Relaxed structures: MgPt2Zn3

In MgPt2Zn3, a fraction x of the Pt atoms was replaced by Cu. Every composition used one cell of 12 atoms with 4 of these sites, and the atoms and the lattice relaxed.

MgPt2Zn3 (Cmmm), relaxed in r2SCAN:
{"group": "Cmmm", "cell": {"a": 5.124, "b": 8.882, "c": 4.248}, "sites": [["Mg", "2a", 0, 0, 0], ["Pt", "4i", 0, 0.3337, 0], ["Zn", "2c", 0, 0.5, 0.5], ["Zn", "4f", 0.25, 0.25, 0.5]]}

MgPt2Zn3 (Cmmm), relaxed in PBEsol:
{"group": "Cmmm", "cell": {"a": 5.105, "b": 8.838, "c": 4.238}, "sites": [["Mg", "2a", 0, 0, 0], ["Pt", "4i", 0, 0.3335, 0], ["Zn", "2c", 0, 0.5, 0.5], ["Zn", "4f", 0.25, 0.25, 0.5]]}

MgPt2Zn3 (Cmmm), relaxed in r2SCAN+SOC:
{"group": "Cmmm", "cell": {"a": 5.119, "b": 8.872, "c": 4.248}, "sites": [["Mg", "2a", 0, 0, 0], ["Pt", "4i", 0, 0.3337, 0], ["Zn", "2c", 0, 0.5, 0.5], ["Zn", "4f", 0.25, 0.25, 0.5]]}

MgPt2Zn3 (Cmmm), relaxed in HSEsol:
{"group": "Cmmm", "cell": {"a": 5.113, "b": 8.859, "c": 4.221}, "sites": [["Mg", "2a", 0, 0, 0], ["Pt", "4i", 0, 0.3336, 0], ["Zn", "2c", 0, 0.5, 0.5], ["Zn", "4f", 0.25, 0.25, 0.5]]}

MgPt2Zn3 (Cmmm), relaxed in HSE06:
{"group": "Cmmm", "cell": {"a": 5.163, "b": 8.951, "c": 4.259}, "sites": [["Mg", "2a", 0, 0, 0], ["Pt", "4i", 0, 0.3337, 0], ["Zn", "2c", 0, 0.5, 0.5], ["Zn", "4f", 0.25, 0.25, 0.5]]}

Mg2CuPt3Zn6 (Imm2), relaxed in PBEsol:
{"group": "Imm2", "cell": {"a": 5.024, "b": 8.515, "c": 8.753}, "sites": [["Cu", "2b", 0, 0.5, 0.6676], ["Mg", "2a", 0, 0, 0.9966], ["Mg", "2b", 0, 0.5, 0.0033], ["Pt", "2a", 0, 0, 0.3164], ["Pt", "2a", 0, 0, 0.6648], ["Pt", "2b", 0, 0.5, 0.352], ["Zn", "4d", 0, 0.2444, 0.5001], ["Zn", "8e", 0.249, 0.2486, 0.7498]]}

Mg2CuPt3Zn6 (Imm2), relaxed in r2SCAN+SOC:
{"group": "Imm2", "cell": {"a": 5.033, "b": 8.546, "c": 8.789}, "sites": [["Cu", "2b", 0, 0.5, 0.6682], ["Mg", "2a", 0, 0, 0.9961], ["Mg", "2b", 0, 0.5, 0.0033], ["Pt", "2a", 0, 0, 0.3144], ["Pt", "2a", 0, 0, 0.6642], ["Pt", "2b", 0, 0.5, 0.3542], ["Zn", "4d", 0, 0.2434, 0.4999], ["Zn", "8e", 0.2492, 0.2479, 0.7499]]}

Mg2CuPt3Zn6 (Imm2), relaxed in HSEsol:
{"group": "Imm2", "cell": {"a": 5.033, "b": 8.507, "c": 8.779}, "sites": [["Cu", "2b", 0, 0.5, 0.3328], ["Mg", "2a", 0, 0, 0.0038], ["Mg", "2b", 0, 0.5, 0.9958], ["Pt", "2a", 0, 0, 0.3351], ["Pt", "2a", 0, 0, 0.6846], ["Pt", "2b", 0, 0.5, 0.6466], ["Zn", "4d", 0, 0.2422, 0.5005], ["Zn", "8e", 0.2498, 0.2471, 0.2501]]}

MgCuPtZn3 (Amm2), relaxed in r2SCAN:
{"group": "Amm2", "cell": {"a": 4.234, "b": 5.017, "c": 8.695}, "sites": [["Cu", "2a", 0, 0, 0.3332], ["Mg", "2a", 0, 0, 0.9998], ["Pt", "2a", 0, 0, 0.6665], ["Zn", "2b", 0.5, 0, 0.498], ["Zn", "4e", 0.5, 0.2471, 0.2512]]}

MgCuPtZn3 (Amm2), relaxed in PBEsol:
{"group": "Amm2", "cell": {"a": 4.217, "b": 4.999, "c": 8.668}, "sites": [["Cu", "2a", 0, 0, 0.3332], ["Mg", "2a", 0, 0, 0.9998], ["Pt", "2a", 0, 0, 0.6665], ["Zn", "2b", 0.5, 0, 0.4979], ["Zn", "4e", 0.5, 0.247, 0.2513]]}

MgCuPtZn3 (Amm2), relaxed in r2SCAN+SOC:
{"group": "Amm2", "cell": {"a": 4.234, "b": 5.014, "c": 8.686}, "sites": [["Cu", "2a", 0, 0, 0.3331], ["Mg", "2a", 0, 0, 0.9999], ["Pt", "2a", 0, 0, 0.6666], ["Zn", "2b", 0.5, 0, 0.4981], ["Zn", "4e", 0.5, 0.2472, 0.2511]]}

MgCuPtZn3 (Amm2), relaxed in HSEsol:
{"group": "Amm2", "cell": {"a": 4.218, "b": 5.017, "c": 8.697}, "sites": [["Cu", "2a", 0, 0, 0.3332], ["Mg", "2a", 0, 0, 0.9998], ["Pt", "2a", 0, 0, 0.6665], ["Zn", "2b", 0.5, 0, 0.4984], ["Zn", "4e", 0.5, 0.2478, 0.251]]}

MgCuPtZn3 (Amm2), relaxed in HSE06:
{"group": "Amm2", "cell": {"a": 4.263, "b": 5.074, "c": 8.797}, "sites": [["Cu", "2a", 0, 0, 0.3333], ["Mg", "2a", 0, 0, 0.9998], ["Pt", "2a", 0, 0, 0.6665], ["Zn", "2b", 0.5, 0, 0.4987], ["Zn", "4e", 0.5, 0.2481, 0.2509]]}

Mg2Cu3PtZn6 (Imm2), relaxed in PBEsol:
{"group": "Imm2", "cell": {"a": 4.969, "b": 8.333, "c": 8.639}, "sites": [["Cu", "2a", 0, 0, 0.3352], ["Cu", "2a", 0, 0, 0.666], ["Cu", "2b", 0, 0.5, 0.3313], ["Mg", "2a", 0, 0, 0.0044], ["Mg", "2b", 0, 0.5, 0.9961], ["Pt", "2b", 0, 0.5, 0.6675], ["Zn", "4d", 0, 0.2463, 0.4989], ["Zn", "8e", 0.2484, 0.2549, 0.2504]]}

Mg2Cu3PtZn6 (Imm2), relaxed in r2SCAN+SOC:
{"group": "Imm2", "cell": {"a": 4.983, "b": 8.364, "c": 8.669}, "sites": [["Cu", "2a", 0, 0, 0.3364], ["Cu", "2a", 0, 0, 0.6658], ["Cu", "2b", 0, 0.5, 0.3302], ["Mg", "2a", 0, 0, 0.005], ["Mg", "2b", 0, 0.5, 0.9956], ["Pt", "2b", 0, 0.5, 0.6676], ["Zn", "4d", 0, 0.247, 0.499], ["Zn", "8e", 0.2485, 0.2546, 0.2503]]}

Mg2Cu3PtZn6 (Imm2), relaxed in HSEsol:
{"group": "Imm2", "cell": {"a": 4.988, "b": 8.364, "c": 8.681}, "sites": [["Cu", "2a", 0, 0, 0.3347], ["Cu", "2a", 0, 0, 0.6633], ["Cu", "2b", 0, 0.5, 0.6701], ["Mg", "2a", 0, 0, 0.9933], ["Mg", "2b", 0, 0.5, 0.0059], ["Pt", "2b", 0, 0.5, 0.3318], ["Zn", "4d", 0, 0.2489, 0.5009], ["Zn", "8e", 0.2487, 0.2537, 0.7498]]}

MgCu2Zn3 (Cmmm), relaxed in r2SCAN:
{"group": "Cmmm", "cell": {"a": 4.992, "b": 8.631, "c": 4.101}, "sites": [["Cu", "4i", 0, 0.3333, 0], ["Mg", "2a", 0, 0, 0], ["Zn", "2c", 0, 0.5, 0.5], ["Zn", "4f", 0.25, 0.25, 0.5]]}

MgCu2Zn3 (Cmmm), relaxed in PBEsol:
{"group": "Cmmm", "cell": {"a": 4.973, "b": 8.603, "c": 4.087}, "sites": [["Cu", "4i", 0, 0.3332, 0], ["Mg", "2a", 0, 0, 0], ["Zn", "2c", 0, 0.5, 0.5], ["Zn", "4f", 0.25, 0.25, 0.5]]}

MgCu2Zn3 (Cmmm), relaxed in r2SCAN+SOC:
{"group": "Cmmm", "cell": {"a": 4.992, "b": 8.631, "c": 4.101}, "sites": [["Cu", "4i", 0, 0.3333, 0], ["Mg", "2a", 0, 0, 0], ["Zn", "2c", 0, 0.5, 0.5], ["Zn", "4f", 0.25, 0.25, 0.5]]}
